Relaxed structures: CuBS2

Biaxial strain was applied to CuBS2 in the (100) plane. Positive strain is tensile. The atoms and the rest of the lattice relaxed, so that the only stress is the imposed one.

CuBS2 (I-42d), -1.6% biaxial strain in the (100) plane, relaxed in HSE06 (VASP):
{"group": "I2_12_12_1", "cell": {"a": 4.945, "b": 5.105, "c": 8.805}, "sites": [["B", "4c", 0, 0.25, 0.1259], ["Cu", "4c", 0, 0.25, 0.6218], ["S", "4a", 0.1933, 0.5, 0.25], ["S", "4b", 0.25, 0.0604, 0]]}

CuBS2 (I-42d), -1.6% biaxial strain in the (100) plane, relaxed in PBEsol (GPAW):
{"group": "I2_12_12_1", "cell": {"a": 4.877, "b": 5.039, "c": 8.873}, "sites": [["B", "4c", 0, 0.25, 0.126], ["Cu", "4c", 0, 0.25, 0.6218], ["S", "4a", 0.1992, 0.5, 0.25], ["S", "4b", 0.25, 0.0549, 0]]}

CuBS2 (I-42d), -1.6% biaxial strain in the (100) plane, relaxed in r2SCAN (VASP):
{"group": "I2_12_12_1", "cell": {"a": 4.908, "b": 5.066, "c": 8.89}, "sites": [["B", "4c", 0, 0.25, 0.1258], ["Cu", "4c", 0, 0.25, 0.622], ["S", "4a", 0.1984, 0.5, 0.25], ["S", "4b", 0.25, 0.0553, 0]]}

CuBS2 (I-42d), -0.8% biaxial strain in the (100) plane, relaxed in HSE06 (VASP):
{"group": "I2_12_12_1", "cell": {"a": 4.985, "b": 5.063, "c": 8.877}, "sites": [["B", "4c", 0, 0.25, 0.1254], ["Cu", "4c", 0, 0.25, 0.6234], ["S", "4a", 0.1924, 0.5, 0.25], ["S", "4b", 0.25, 0.0595, 0]]}

CuBS2 (I-42d), -0.8% biaxial strain in the (100) plane, relaxed in PBEsol (GPAW):
{"group": "I2_12_12_1", "cell": {"a": 4.916, "b": 4.997, "c": 8.945}, "sites": [["B", "4c", 0, 0.25, 0.1255], ["Cu", "4c", 0, 0.25, 0.6235], ["S", "4a", 0.1982, 0.5, 0.25], ["S", "4b", 0.25, 0.0537, 0]]}

CuBS2 (I-42d), -0.8% biaxial strain in the (100) plane, relaxed in r2SCAN (VASP):
{"group": "I2_12_12_1", "cell": {"a": 4.948, "b": 5.027, "c": 8.962}, "sites": [["B", "4c", 0, 0.25, 0.1254], ["Cu", "4c", 0, 0.25, 0.6235], ["S", "4a", 0.1975, 0.5, 0.25], ["S", "4b", 0.25, 0.0543, 0]]}

CuBS2 (I-42d), +0.8% biaxial strain in the (100) plane, relaxed in HSE06 (VASP):
{"group": "I2_12_12_1", "cell": {"a": 4.986, "b": 5.066, "c": 9.02}, "sites": [["B", "4c", 0, 0.25, 0.1254], ["Cu", "4c", 0, 0.25, 0.6236], ["S", "4a", 0.1924, 0, 0.25], ["S", "4b", 0.25, 0.4406, 0]]}

CuBS2 (I-42d), +0.8% biaxial strain in the (100) plane, relaxed in PBEsol (GPAW):
{"group": "I2_12_12_1", "cell": {"a": 4.916, "b": 4.996, "c": 9.089}, "sites": [["B", "4c", 0, 0.25, 0.1254], ["Cu", "4c", 0, 0.25, 0.6236], ["S", "4a", 0.1984, 0, 0.25], ["S", "4b", 0.25, 0.4466, 0]]}

CuBS2 (I-42d), +0.8% biaxial strain in the (100) plane, relaxed in r2SCAN (VASP):
{"group": "I2_12_12_1", "cell": {"a": 4.95, "b": 5.028, "c": 9.107}, "sites": [["B", "4c", 0, 0.25, 0.1253], ["Cu", "4c", 0, 0.25, 0.6237], ["S", "4a", 0.1976, 0, 0.25], ["S", "4b", 0.25, 0.446, 0]]}

CuBS2 (I-42d), +1.6% biaxial strain in the (100) plane, relaxed in HSE06 (VASP):
{"group": "I2_12_12_1", "cell": {"a": 4.949, "b": 5.106, "c": 9.091}, "sites": [["B", "4c", 0, 0.25, 0.1257], ["Cu", "4c", 0, 0.25, 0.6223], ["S", "4a", 0.1932, 0, 0.25], ["S", "4b", 0.25, 0.4398, 0]]}

CuBS2 (I-42d), +1.6% biaxial strain in the (100) plane, relaxed in PBEsol (GPAW):
{"group": "I2_12_12_1", "cell": {"a": 4.875, "b": 5.035, "c": 9.161}, "sites": [["B", "4c", 0, 0.25, 0.1258], ["Cu", "4c", 0, 0.25, 0.6223], ["S", "4a", 0.1994, 0, 0.25], ["S", "4b", 0.25, 0.4459, 0]]}

CuBS2 (I-42d), +1.6% biaxial strain in the (100) plane, relaxed in r2SCAN (VASP):
{"group": "I2_12_12_1", "cell": {"a": 4.911, "b": 5.068, "c": 9.179}, "sites": [["B", "4c", 0, 0.25, 0.1256], ["Cu", "4c", 0, 0.25, 0.6224], ["S", "4a", 0.1985, 0, 0.25], ["S", "4b", 0.25, 0.4453, 0]]}

CuBS2 (I-42d), +1.6% biaxial strain in the (100) plane, other dimensions held, relaxed in HSE06 (VASP):
{"group": "I2_12_12_1", "cell": {"a": 5.025, "b": 5.106, "c": 9.091}, "sites": [["B", "4c", 0, 0.25, 0.1253], ["Cu", "4c", 0, 0.25, 0.6237], ["S", "4a", 0.1914, 0, 0.25], ["S", "4b", 0.25, 0.4397, 0]]}

CuBS2 (I-42d), +1.6% biaxial strain in the (100) plane, other dimensions held, relaxed in PBEsol (GPAW):
{"group": "I2_12_12_1", "cell": {"a": 4.956, "b": 5.035, "c": 9.161}, "sites": [["B", "4c", 0, 0.25, 0.1254], ["Cu", "4c", 0, 0.25, 0.6237], ["S", "4a", 0.1979, 0, 0.25], ["S", "4b", 0.25, 0.4462, 0]]}

CuBS2 (I-42d), +1.6% biaxial strain in the (100) plane, other dimensions held, relaxed in r2SCAN (VASP):
{"group": "I2_12_12_1", "cell": {"a": 4.988, "b": 5.068, "c": 9.179}, "sites": [["B", "4c", 0, 0.25, 0.1253], ["Cu", "4c", 0, 0.25, 0.6238], ["S", "4a", 0.197, 0, 0.25], ["S", "4b", 0.25, 0.4454, 0]]}
